Relaxed structures: Ca2Pt2Sn

In Ca2Pt2Sn, one Sn atom in 6 was replaced by Ge, As or In. All runs used one cell of 30 atoms, in which the atoms and the lattice relaxed.

Ca2Pt2Sn (C2/m), relaxed in r2SCAN:
{"group": "C2/m", "cell": {"a": 9.909, "b": 5.745, "c": 4.438, "beta": 116.58}, "sites": [["Ca", "4i", 0.199, 0.5, 0.6991], ["Pt", "4g", 0, 0.2665, 0], ["Sn", "2c", 0, 0, 0.5]]}

Ca2Pt2Sn (C2/m), relaxed in PBEsol:
{"group": "C2/m", "cell": {"a": 9.823, "b": 5.692, "c": 4.425, "beta": 116.76}, "sites": [["Ca", "4i", 0.1993, 0.5, 0.6993], ["Pt", "4g", 0, 0.2666, 0], ["Sn", "2c", 0, 0, 0.5]]}

Ca2Pt2Sn (C2/m), relaxed in r2SCAN+D3(BJ):
{"group": "C2/m", "cell": {"a": 9.815, "b": 5.715, "c": 4.423, "beta": 116.76}, "sites": [["Ca", "4i", 0.1995, 0.5, 0.6996], ["Pt", "4g", 0, 0.2667, 0], ["Sn", "2c", 0, 0, 0.5]]}

Ca2Pt2Sn (C2/m), relaxed in HSE06:
{"group": "C2/m", "cell": {"a": 9.98, "b": 5.742, "c": 4.434, "beta": 116.36}, "sites": [["Ca", "4i", 0.1977, 0.5, 0.6978], ["Pt", "4g", 0, 0.2637, 0], ["Sn", "2c", 0, 0, 0.5]]}

Ca2Pt2Sn (C2/m), relaxed in HSE12s:
{"group": "C2/m", "cell": {"a": 9.98, "b": 5.745, "c": 4.427, "beta": 116.32}, "sites": [["Ca", "4i", 0.1976, 0.5, 0.6978], ["Pt", "4g", 0, 0.2632, 0], ["Sn", "2c", 0, 0, 0.5]]}

Ge substituting for Sn in Ca2Pt2Sn (C2/m), 1 in 6, relaxed in r2SCAN:
{"group": "C2/m", "cell": {"a": 9.91, "b": 17.151, "c": 8.801, "beta": 116.34}, "sites": [["Ca", "4i", 0.1987, 0.5, 0.6006], ["Ca", "4i", 0.1988, 0.5, 0.0981], ["Ca", "8j", 0.1982, 0.1658, 0.5994], ["Ca", "8j", 0.1984, 0.1652, 0.099], ["Ge", "2a", 0, 0, 0], ["Pt", "8j", 0, 0.4221, 0.7498], ["Pt", "8j", 0.0002, 0.0847, 0.2374], ["Pt", "8j", 0.0009, 0.2421, 0.2502], ["Sn", "2c", 0, 0, 0.5], ["Sn", "4g", 0, 0.3326, 0], ["Sn", "4h", 0, 0.3323, 0.5]]}

Ge substituting for Sn in Ca2Pt2Sn (C2/m), 1 in 6, relaxed in PBEsol:
{"group": "C2/m", "cell": {"a": 9.828, "b": 16.994, "c": 8.777, "beta": 116.5}, "sites": [["Ca", "4i", 0.1991, 0.5, 0.1009], ["Ca", "4i", 0.1992, 0.5, 0.5981], ["Ca", "8j", 0.1985, 0.1658, 0.0996], ["Ca", "8j", 0.1989, 0.1652, 0.5992], ["Ge", "2c", 0, 0, 0.5], ["Pt", "8j", 0.0002, 0.085, 0.7375], ["Pt", "8j", 0.0003, 0.4221, 0.7504], ["Pt", "8j", 0.0009, 0.2421, 0.7504], ["Sn", "2a", 0, 0, 0], ["Sn", "4g", 0, 0.3323, 0], ["Sn", "4h", 0, 0.3325, 0.5]]}

Ge substituting for Sn in Ca2Pt2Sn (C2/m), 1 in 6, relaxed in r2SCAN+D3(BJ):
{"group": "C2/m", "cell": {"a": 9.813, "b": 17.069, "c": 8.772, "beta": 116.53}, "sites": [["Ca", "4i", 0.1993, 0.5, 0.6011], ["Ca", "4i", 0.1993, 0.5, 0.0981], ["Ca", "8j", 0.1986, 0.1657, 0.5996], ["Ca", "8j", 0.199, 0.1652, 0.0993], ["Ge", "2a", 0, 0, 0], ["Pt", "8j", 0.0001, 0.0849, 0.2377], ["Pt", "8j", 0.0002, 0.4221, 0.2503], ["Pt", "8j", 0.0009, 0.2421, 0.2503], ["Sn", "2c", 0, 0, 0.5], ["Sn", "4g", 0, 0.3325, 0], ["Sn", "4h", 0, 0.3324, 0.5]]}

Ge substituting for Sn in Ca2Pt2Sn (C2/m), 1 in 6, relaxed in HSE06:
{"group": "C2/m", "cell": {"a": 9.982, "b": 17.153, "c": 8.792, "beta": 116.12}, "sites": [["Ca", "4i", 0.1974, 0.5, 0.6], ["Ca", "4i", 0.1976, 0.5, 0.0975], ["Ca", "8j", 0.1967, 0.1657, 0.5987], ["Ca", "8j", 0.1971, 0.1653, 0.0984], ["Ge", "2a", 0, 0, 0], ["Pt", "8j", 0, 0.4211, 0.7498], ["Pt", "8j", 0.0002, 0.084, 0.2376], ["Pt", "8j", 0.0009, 0.2432, 0.2502], ["Sn", "2c", 0, 0, 0.5], ["Sn", "4g", 0, 0.3326, 0], ["Sn", "4h", 0, 0.3324, 0.5]]}

Ge substituting for Sn in Ca2Pt2Sn (C2/m), 1 in 6, relaxed in HSE12s:
{"group": "C2/m", "cell": {"a": 9.98, "b": 17.159, "c": 8.781, "beta": 116.09}, "sites": [["Ca", "4i", 0.1974, 0.5, 0.1001], ["Ca", "4i", 0.1976, 0.5, 0.5975], ["Ca", "8j", 0.1967, 0.1657, 0.0986], ["Ca", "8j", 0.197, 0.1652, 0.5983], ["Ge", "2c", 0, 0, 0.5], ["Pt", "8j", 0, 0.4209, 0.7502], ["Pt", "8j", 0.0002, 0.0839, 0.7375], ["Pt", "8j", 0.0008, 0.2434, 0.7502], ["Sn", "2a", 0, 0, 0], ["Sn", "4g", 0, 0.3324, 0], ["Sn", "4h", 0, 0.3326, 0.5]]}

As substituting for Sn in Ca2Pt2Sn (C2/m), 1 in 6, relaxed in r2SCAN:
{"group": "C2/m", "cell": {"a": 9.87, "b": 17.123, "c": 8.857, "beta": 116.65}, "sites": [["As", "2c", 0, 0, 0.5], ["Ca", "4i", 0.2013, 0.5, 0.5959], ["Ca", "4i", 0.2016, 0.5, 0.1056], ["Ca", "8j", 0.1971, 0.1659, 0.0987], ["Ca", "8j", 0.1972, 0.1636, 0.5986], ["Pt", "8j", 0.0003, 0.2438, 0.2505], ["Pt", "8j", 0.0003, 0.0871, 0.2542], ["Pt", "8j", 0.0015, 0.4222, 0.7506], ["Sn", "2a", 0, 0, 0], ["Sn", "4g", 0, 0.3338, 0], ["Sn", "4h", 0, 0.3334, 0.5]]}

As substituting for Sn in Ca2Pt2Sn (C2/m), 1 in 6, relaxed in PBEsol:
{"group": "C2/m", "cell": {"a": 9.792, "b": 16.973, "c": 8.819, "beta": 116.76}, "sites": [["As", "2c", 0, 0, 0.5], ["Ca", "4i", 0.201, 0.5, 0.5951], ["Ca", "4i", 0.2012, 0.5, 0.106], ["Ca", "8j", 0.1974, 0.1659, 0.0988], ["Ca", "8j", 0.1978, 0.1637, 0.5989], ["Pt", "8j", 0.0003, 0.2434, 0.2506], ["Pt", "8j", 0.0003, 0.0867, 0.2551], ["Pt", "8j", 0.0028, 0.4222, 0.7511], ["Sn", "2a", 0, 0, 0], ["Sn", "4g", 0, 0.3336, 0], ["Sn", "4h", 0, 0.3333, 0.5]]}

As substituting for Sn in Ca2Pt2Sn (C2/m), 1 in 6, relaxed in r2SCAN+D3(BJ):
{"group": "C2/m", "cell": {"a": 9.775, "b": 17.038, "c": 8.824, "beta": 116.82}, "sites": [["As", "2a", 0, 0, 0], ["Ca", "4i", 0.2017, 0.5, 0.0955], ["Ca", "4i", 0.2019, 0.5, 0.6063], ["Ca", "8j", 0.1975, 0.1659, 0.5988], ["Ca", "8j", 0.1978, 0.1636, 0.0989], ["Pt", "8j", 0.0003, 0.0871, 0.7542], ["Pt", "8j", 0.0003, 0.2437, 0.7506], ["Pt", "8j", 0.0022, 0.4223, 0.2508], ["Sn", "2c", 0, 0, 0.5], ["Sn", "4g", 0, 0.3334, 0], ["Sn", "4h", 0, 0.3338, 0.5]]}

As substituting for Sn in Ca2Pt2Sn (C2/m), 1 in 6, relaxed in HSE06:
{"group": "C2/m", "cell": {"a": 9.939, "b": 17.105, "c": 8.849, "beta": 116.43}, "sites": [["As", "2c", 0, 0, 0.5], ["Ca", "4i", 0.2002, 0.5, 0.5961], ["Ca", "4i", 0.2003, 0.5, 0.1042], ["Ca", "8j", 0.1958, 0.1657, 0.0981], ["Ca", "8j", 0.196, 0.1636, 0.5979], ["Pt", "8j", 0.0001, 0.2447, 0.2504], ["Pt", "8j", 0.0002, 0.086, 0.2555], ["Pt", "8j", 0.0011, 0.4213, 0.7504], ["Sn", "2a", 0, 0, 0], ["Sn", "4g", 0, 0.3338, 0], ["Sn", "4h", 0, 0.3335, 0.5]]}

As substituting for Sn in Ca2Pt2Sn (C2/m), 1 in 6, relaxed in HSE12s:
{"group": "C2/m", "cell": {"a": 9.94, "b": 17.109, "c": 8.835, "beta": 116.38}, "sites": [["As", "2a", 0, 0, 0], ["Ca", "4i", 0.2001, 0.5, 0.0962], ["Ca", "4i", 0.2001, 0.5, 0.604], ["Ca", "8j", 0.1958, 0.1657, 0.5981], ["Ca", "8j", 0.196, 0.1637, 0.0979], ["Pt", "8j", 0, 0.2448, 0.7503], ["Pt", "8j", 0.0001, 0.0857, 0.7558], ["Pt", "8j", 0.0008, 0.4211, 0.2503], ["Sn", "2c", 0, 0, 0.5], ["Sn", "4g", 0, 0.3334, 0], ["Sn", "4h", 0, 0.3338, 0.5]]}

In substituting for Sn in Ca2Pt2Sn (C2/m), 1 in 6, relaxed in r2SCAN:
{"group": "C2/m", "cell": {"a": 9.875, "b": 17.281, "c": 8.892, "beta": 116.78}, "sites": [["Ca", "4i", 0.1991, 0.5, 0.0925], ["Ca", "4i", 0.1994, 0.5, 0.6067], ["Ca", "8j", 0.198, 0.1673, 0.5987], ["Ca", "8j", 0.1987, 0.1673, 0.0997], ["In", "2c", 0, 0, 0.5], ["Pt", "8j", 0.0006, 0.2448, 0.7504], ["Pt", "8j", 0.001, 0.0891, 0.7489], ["Pt", "8j", 0.0074, 0.4221, 0.2538], ["Sn", "2a", 0, 0, 0], ["Sn", "4g", 0, 0.3337, 0], ["Sn", "4h", 0, 0.3339, 0.5]]}

In substituting for Sn in Ca2Pt2Sn (C2/m), 1 in 6, relaxed in PBEsol:
{"group": "C2/m", "cell": {"a": 9.794, "b": 17.115, "c": 8.862, "beta": 116.92}, "sites": [["Ca", "4i", 0.1996, 0.5, 0.5939], ["Ca", "4i", 0.1998, 0.5, 0.1058], ["Ca", "8j", 0.1982, 0.1671, 0.0988], ["Ca", "8j", 0.199, 0.1671, 0.5998], ["In", "2a", 0, 0, 0], ["Pt", "8j", 0.0005, 0.2449, 0.2504], ["Pt", "8j", 0.0008, 0.0892, 0.2495], ["Pt", "8j", 0.0063, 0.4221, 0.7532], ["Sn", "2c", 0, 0, 0.5], ["Sn", "4g", 0, 0.3337, 0], ["Sn", "4h", 0, 0.3336, 0.5]]}

In substituting for Sn in Ca2Pt2Sn (C2/m), 1 in 6, relaxed in r2SCAN+D3(BJ):
{"group": "C2/m", "cell": {"a": 9.78, "b": 17.19, "c": 8.863, "beta": 116.97}, "sites": [["Ca", "4i", 0.1994, 0.5, 0.5924], ["Ca", "4i", 0.2, 0.5, 0.1073], ["Ca", "8j", 0.1984, 0.1673, 0.0989], ["Ca", "8j", 0.1992, 0.1673, 0.5999], ["In", "2a", 0, 0, 0], ["Pt", "8j", 0.0007, 0.2448, 0.2503], ["Pt", "8j", 0.0011, 0.0891, 0.2488], ["Pt", "8j", 0.0076, 0.4222, 0.754], ["Sn", "2c", 0, 0, 0.5], ["Sn", "4g", 0, 0.3339, 0], ["Sn", "4h", 0, 0.3337, 0.5]]}

In substituting for Sn in Ca2Pt2Sn (C2/m), 1 in 6, relaxed in HSE06:
{"group": "C2/m", "cell": {"a": 9.939, "b": 17.282, "c": 8.89, "beta": 116.58}, "sites": [["Ca", "4i", 0.1978, 0.5, 0.5914], ["Ca", "4i", 0.1982, 0.5, 0.1065], ["Ca", "8j", 0.1967, 0.1673, 0.0979], ["Ca", "8j", 0.1973, 0.1675, 0.5991], ["In", "2a", 0, 0, 0], ["Pt", "8j", 0.0005, 0.246, 0.2502], ["Pt", "8j", 0.0012, 0.0884, 0.2499], ["Pt", "8j", 0.0081, 0.4212, 0.7542], ["Sn", "2c", 0, 0, 0.5], ["Sn", "4g", 0, 0.334, 0], ["Sn", "4h", 0, 0.3339, 0.5]]}

In substituting for Sn in Ca2Pt2Sn (C2/m), 1 in 6, relaxed in HSE12s:
{"group": "C2/m", "cell": {"a": 9.943, "b": 17.289, "c": 8.875, "beta": 116.53}, "sites": [["Ca", "4i", 0.1977, 0.5, 0.5919], ["Ca", "4i", 0.1982, 0.5, 0.106], ["Ca", "8j", 0.1967, 0.1673, 0.098], ["Ca", "8j", 0.1973, 0.1675, 0.599], ["In", "2a", 0, 0, 0], ["Pt", "8j", 0.0005, 0.2463, 0.2501], ["Pt", "8j", 0.0012, 0.0882, 0.2503], ["Pt", "8j", 0.0075, 0.421, 0.754], ["Sn", "2c", 0, 0, 0.5], ["Sn", "4g", 0, 0.334, 0], ["Sn", "4h", 0, 0.3339, 0.5]]}
